Relaxed structures: Ga4Al8P11Se

A second Se atom was put on P sites at different distances from the first, in Se-doped GaAl2P3. All runs used one cell of 24 atoms, in which the atoms and the lattice relaxed.

Ga4Al8P11Se (Cm), relaxed in r2SCAN:
{"group": "Cm", "cell": {"a": 13.43, "b": 7.782, "c": 11.615, "beta": 125.31}, "sites": [["Al", "2a", 0.0001, 0.5, 0.6673], ["Al", "2a", 0.0002, 0, 0.6673], ["Al", "2a", 0.0053, 0.5, 0.9958], ["Al", "2a", 0.4999, 0.5, 0.9978], ["Al", "4b", 0.2506, 0.2499, 0.6675], ["Al", "4b", 0.2509, 0.2506, 0.3336], ["Ga", "2a", 0.0001, 0, 0.3345], ["Ga", "2a", 0.0105, 0.5, 0.3525], ["Ga", "4b", 0.2414, 0.2693, 0.9937], ["P", "2a", 0.3737, 0, 0.4164], ["P", "2a", 0.374, 0, 0.7487], ["P", "2a", 0.3741, 0.5, 0.7485], ["P", "2a", 0.375, 0.5, 0.417], ["P", "2a", 0.3777, 0.5, 0.0843], ["P", "4b", 0.1236, 0.2502, 0.7474], ["P", "4b", 0.1243, 0.2492, 0.0838], ["P", "4b", 0.1263, 0.2474, 0.4171], ["Se", "2a", 0.3753, 0, 0.0839]]}

Ga4Al8P11Se (Cm), relaxed in PBEsol:
{"group": "Cm", "cell": {"a": 13.404, "b": 7.768, "c": 11.593, "beta": 125.31}, "sites": [["Al", "2a", 0.0024, 0.5, 0.0025], ["Al", "2a", 0.0096, 0, 0.0042], ["Al", "2a", 0.3328, 0, 0.3325], ["Al", "2a", 0.3329, 0.5, 0.3326], ["Al", "4b", 0.0832, 0.25, 0.3328], ["Al", "4b", 0.4171, 0.2507, 0.6661], ["Ga", "2a", 0.1581, 0.5, 0.6478], ["Ga", "2a", 0.1655, 0, 0.6655], ["Ga", "4b", 0.2478, 0.231, 0.0062], ["P", "2a", 0.1254, 0, 0.2516], ["P", "2a", 0.1257, 0.5, 0.2519], ["P", "2a", 0.2933, 0, 0.9152], ["P", "2a", 0.4573, 0, 0.5835], ["P", "2a", 0.4581, 0.5, 0.5829], ["P", "4b", 0.0405, 0.2511, 0.916], ["P", "4b", 0.2092, 0.2472, 0.5833], ["P", "4b", 0.3761, 0.2499, 0.2524], ["Se", "2a", 0.291, 0.5, 0.9161]]}

Ga4Al8P11Se (Cm), relaxed in r2SCAN+rVV10:
{"group": "Cm", "cell": {"a": 13.401, "b": 7.766, "c": 11.59, "beta": 125.32}, "sites": [["Al", "2a", 0.0023, 0.5, 0.0023], ["Al", "2a", 0.0093, 0, 0.0041], ["Al", "2a", 0.3329, 0, 0.3327], ["Al", "2a", 0.3329, 0.5, 0.3326], ["Al", "4b", 0.0832, 0.2499, 0.3327], ["Al", "4b", 0.4173, 0.2507, 0.6663], ["Ga", "2a", 0.1581, 0.5, 0.6478], ["Ga", "2a", 0.1655, 0, 0.6655], ["Ga", "4b", 0.2477, 0.2308, 0.0062], ["P", "2a", 0.1253, 0, 0.2514], ["P", "2a", 0.1256, 0.5, 0.2516], ["P", "2a", 0.2933, 0, 0.9154], ["P", "2a", 0.4574, 0, 0.5837], ["P", "2a", 0.458, 0.5, 0.5829], ["P", "4b", 0.0405, 0.2509, 0.9161], ["P", "4b", 0.2093, 0.2474, 0.5832], ["P", "4b", 0.3761, 0.2498, 0.2524], ["Se", "2a", 0.2913, 0.5, 0.9162]]}

Ga2Al4P5Se (Cm), close pair, relaxed in r2SCAN:
{"group": "Cm", "cell": {"a": 13.566, "b": 7.787, "c": 11.667, "beta": 125.53}, "sites": [["Al", "2a", 0.0052, 0.5, 0.6799], ["Al", "2a", 0.0061, 0.5, 0.997], ["Al", "2a", 0.4991, 0.5, 0.9988], ["Al", "2a", 0.4996, 0.5, 0.6678], ["Al", "4b", 0.2433, 0.264, 0.33], ["Al", "4b", 0.2521, 0.2504, 0.6693], ["Ga", "2a", 0.0187, 0.5, 0.3441], ["Ga", "2a", 0.4989, 0.5, 0.3331], ["Ga", "4b", 0.2407, 0.2698, 0.9934], ["P", "2a", 0.3744, 0, 0.7501], ["P", "2a", 0.3751, 0.5, 0.7495], ["P", "2a", 0.376, 0.5, 0.4175], ["P", "2a", 0.377, 0.5, 0.0833], ["P", "4b", 0.1237, 0.2495, 0.7465], ["P", "4b", 0.1238, 0.2485, 0.0829], ["P", "4b", 0.1282, 0.2436, 0.4195], ["Se", "2a", 0.3713, 0, 0.4156], ["Se", "2a", 0.3749, 0, 0.08]]}

Ga2Al4P5Se (Cm), close pair, relaxed in PBEsol:
{"group": "Cm", "cell": {"a": 13.538, "b": 7.772, "c": 11.636, "beta": 125.48}, "sites": [["Al", "2a", 0.0004, 0.5, 0.0017], ["Al", "2a", 0.009, 0, 0.0028], ["Al", "2a", 0.3255, 0, 0.3204], ["Al", "2a", 0.3313, 0.5, 0.3315], ["Al", "4b", 0.0825, 0.2505, 0.3306], ["Al", "4b", 0.4131, 0.2642, 0.6698], ["Ga", "2a", 0.1657, 0, 0.6676], ["Ga", "2a", 0.1751, 0.5, 0.656], ["Ga", "4b", 0.2473, 0.2308, 0.0064], ["P", "2a", 0.1242, 0, 0.2502], ["P", "2a", 0.1257, 0.5, 0.2509], ["P", "2a", 0.2938, 0, 0.9167], ["P", "2a", 0.4585, 0.5, 0.5817], ["P", "4b", 0.0412, 0.2519, 0.9172], ["P", "4b", 0.2083, 0.2427, 0.5806], ["P", "4b", 0.3772, 0.2506, 0.2533], ["Se", "2a", 0.2944, 0.5, 0.9199], ["Se", "2a", 0.4571, 0, 0.5849]]}

Ga2Al4P5Se (Cm), close pair, relaxed in r2SCAN+rVV10:
{"group": "Cm", "cell": {"a": 13.53, "b": 7.77, "c": 11.638, "beta": 125.54}, "sites": [["Al", "2a", 0.0004, 0.5, 0.0014], ["Al", "2a", 0.009, 0, 0.003], ["Al", "2a", 0.3254, 0, 0.3201], ["Al", "2a", 0.3317, 0.5, 0.3319], ["Al", "4b", 0.0827, 0.2504, 0.3307], ["Al", "4b", 0.4133, 0.2639, 0.6698], ["Ga", "2a", 0.1658, 0, 0.6671], ["Ga", "2a", 0.1747, 0.5, 0.6562], ["Ga", "4b", 0.2473, 0.2302, 0.0064], ["P", "2a", 0.1243, 0, 0.2501], ["P", "2a", 0.1256, 0.5, 0.2506], ["P", "2a", 0.2937, 0, 0.9166], ["P", "2a", 0.4586, 0.5, 0.5823], ["P", "4b", 0.041, 0.2516, 0.9171], ["P", "4b", 0.2086, 0.2435, 0.5807], ["P", "4b", 0.3771, 0.2506, 0.2533], ["Se", "2a", 0.2945, 0.5, 0.92], ["Se", "2a", 0.4562, 0, 0.5846]]}

Ga2Al4P5Se (Cm), far pair, relaxed in r2SCAN:
{"group": "Cm", "cell": {"a": 13.548, "b": 7.789, "c": 11.646, "beta": 125.31}, "sites": [["Al", "2a", 0.0018, 0.5, 0.0022], ["Al", "2a", 0.0078, 0, 0.003], ["Al", "2a", 0.3257, 0.5, 0.3206], ["Al", "2a", 0.3313, 0, 0.3322], ["Al", "4b", 0.0822, 0.2489, 0.3305], ["Al", "4b", 0.4133, 0.2369, 0.6703], ["Ga", "2a", 0.1574, 0.5, 0.6489], ["Ga", "2a", 0.1848, 0, 0.6736], ["Ga", "4b", 0.2473, 0.2326, 0.0061], ["P", "2a", 0.1248, 0.5, 0.2512], ["P", "2a", 0.125, 0, 0.2498], ["P", "2a", 0.2962, 0, 0.9199], ["P", "2a", 0.4564, 0, 0.582], ["P", "4b", 0.0409, 0.2508, 0.9172], ["P", "4b", 0.2082, 0.25, 0.5804], ["P", "4b", 0.3769, 0.2487, 0.2532], ["Se", "2a", 0.2929, 0.5, 0.9173], ["Se", "2a", 0.4581, 0.5, 0.5841]]}

Ga2Al4P5Se (Cm), far pair, relaxed in PBEsol:
{"group": "Cm", "cell": {"a": 13.523, "b": 7.775, "c": 11.626, "beta": 125.35}, "sites": [["Al", "2a", 0.002, 0.5, 0.0024], ["Al", "2a", 0.0078, 0, 0.0029], ["Al", "2a", 0.3257, 0.5, 0.3206], ["Al", "2a", 0.3312, 0, 0.3318], ["Al", "4b", 0.0821, 0.2488, 0.3304], ["Al", "4b", 0.4133, 0.2368, 0.67], ["Ga", "2a", 0.1579, 0.5, 0.6498], ["Ga", "2a", 0.1842, 0, 0.6734], ["Ga", "4b", 0.2474, 0.2328, 0.006], ["P", "2a", 0.1247, 0.5, 0.2516], ["P", "2a", 0.1251, 0, 0.25], ["P", "2a", 0.2961, 0, 0.9198], ["P", "2a", 0.4567, 0, 0.5817], ["P", "4b", 0.0411, 0.251, 0.9172], ["P", "4b", 0.2079, 0.2502, 0.5804], ["P", "4b", 0.3769, 0.2487, 0.2531], ["Se", "2a", 0.2924, 0.5, 0.9174], ["Se", "2a", 0.459, 0.5, 0.5844]]}

Ga2Al4P5Se (Cm), far pair, relaxed in r2SCAN+rVV10:
{"group": "Cm", "cell": {"a": 13.514, "b": 7.771, "c": 11.614, "beta": 125.28}, "sites": [["Al", "2a", 0.002, 0.5, 0.0024], ["Al", "2a", 0.0077, 0, 0.003], ["Al", "2a", 0.3258, 0.5, 0.3206], ["Al", "2a", 0.3312, 0, 0.3319], ["Al", "4b", 0.0822, 0.2489, 0.3306], ["Al", "4b", 0.4133, 0.2372, 0.6702], ["Ga", "2a", 0.1575, 0.5, 0.6494], ["Ga", "2a", 0.1845, 0, 0.6735], ["Ga", "4b", 0.2473, 0.2327, 0.0059], ["P", "2a", 0.1249, 0.5, 0.2515], ["P", "2a", 0.125, 0, 0.25], ["P", "2a", 0.2962, 0, 0.9198], ["P", "2a", 0.4564, 0, 0.5819], ["P", "4b", 0.041, 0.2508, 0.9172], ["P", "4b", 0.2082, 0.2502, 0.5806], ["P", "4b", 0.3768, 0.2488, 0.253], ["Se", "2a", 0.2927, 0.5, 0.9173], ["Se", "2a", 0.4585, 0.5, 0.5841]]}
